Relaxed structures: OsSi4P4

In OsSi4P4, every P atom was replaced by As or Sb. Each began in the structure of OsSi4P4, and the atoms and the lattice relaxed within its symmetry.

OsSi4P4 (P1), relaxed in vdW-DF2 (VASP):
9
Lattice="1.6727 -0.0014 4.8168 5.8024 -0.0048 0.0047 0.478 5.9014 2.3152" pbc="T T T"
P 0.536 1.908 1.531
Si 2.611 2.561 2.14
P 3.495 0.747 3.254
P 2.282 4.456 3.416
Si 5.729 1.35 3.757
Si 4.483 5.189 3.801
P 5.29 3.321 5.019
Si 7.386 4.05 5.663
Os 7.916 5.887 7.126

OsSi4As4 (P1), relaxed in PBEsol (our DFT code):
9
Lattice="1.689 -0.0018 4.8451 5.8358 0.0029 0.0125 0.4918 5.9398 2.3252" pbc="T T T"
As 0.506 1.89 1.523
Si 2.648 2.564 2.162
As 3.534 0.706 3.33
As 2.267 4.531 3.424
Si 4.54 5.267 3.741
Si 5.828 1.311 3.826
As 5.322 3.364 5.015
Si 7.447 4.143 5.748
Os 7.956 5.921 7.167

OsSi4As4 (P1), relaxed in vdW-DF2 (VASP):
9
Lattice="1.7721 -0.0021 5.0387 6.1051 0.0018 0.0192 0.5157 6.1776 2.418" pbc="T T T"
As 0.564 1.989 1.606
Si 2.773 2.679 2.245
As 3.706 0.758 3.433
As 2.403 4.699 3.574
Si 4.758 5.47 3.906
Si 6.092 1.36 3.979
As 5.595 3.486 5.233
Si 7.78 4.3 5.989
Os 8.255 6.14 7.44

OsSi4Sb4 (P1), relaxed in PBEsol (our DFT code):
9
Lattice="1.815 -0.0165 5.1724 6.2219 0.0105 0.0304 0.5389 6.3286 2.461" pbc="T T T"
Sb 0.506 1.988 1.62
Si 2.851 2.715 2.3
Sb 3.786 0.699 3.604
Sb 2.398 4.866 3.639
Si 4.892 5.66 3.88
Si 6.297 1.312 4.152
Sb 5.694 3.594 5.308
Si 7.959 4.489 6.207
Os 8.456 6.283 7.635

OsSi4Sb4 (P1), relaxed in vdW-DF2 (VASP):
9
Lattice="1.9109 -0.0149 5.3911 6.5342 0.0086 0.0375 0.5658 6.6023 2.5683" pbc="T T T"
Sb 0.572 2.089 1.701
Si 2.988 2.848 2.4
Sb 3.98 0.759 3.73
Sb 2.545 5.076 3.799
Si 5.152 5.895 4.072
Si 6.611 1.364 4.323
Sb 6.012 3.73 5.56
Si 8.345 4.676 6.477
Os 8.807 6.534 7.948

OsSi4As4 (P1), held on the lattice of OsSi4P4, relaxed in r2SCAN (our DFT code):
9
Lattice="1.6244 0.0002 4.6896 5.6368 0.0007 0.0037 0.4695 5.7478 2.2542" pbc="T T T"
As 0.497 1.839 1.48
Si 2.578 2.475 2.098
As 3.425 0.677 3.226
As 2.186 4.368 3.323
Si 4.358 5.098 3.618
Si 5.616 1.288 3.691
As 5.106 3.259 4.841
Si 7.17 3.999 5.549
Os 7.682 5.732 6.936

OsSi4As4 (P1), held on the lattice of OsSi4P4, relaxed in PBEsol (our DFT code):
9
Lattice="1.6117 -0.0004 4.6715 5.604 -0.0001 -0.0002 0.4644 5.7302 2.2452" pbc="T T T"
As 0.487 1.831 1.468
Si 2.579 2.454 2.094
As 3.413 0.654 3.232
As 2.155 4.349 3.308
Si 4.317 5.099 3.584
Si 5.595 1.292 3.675
As 5.052 3.258 4.807
Si 7.12 3.989 5.528
Os 7.645 5.716 6.909

OsSi4As4 (P1), held on the lattice of OsSi4P4, relaxed in vdW-DF2 (VASP):
9
Lattice="1.6729 -0.0014 4.8173 5.8033 -0.0047 0.0046 0.4781 5.9019 2.3154" pbc="T T T"
As 0.524 1.895 1.528
Si 2.656 2.545 2.153
As 3.528 0.701 3.306
As 2.256 4.482 3.416
Si 4.483 5.231 3.722
Si 5.777 1.316 3.79
As 5.262 3.337 4.976
Si 7.375 4.094 5.701
Os 7.873 5.871 7.117
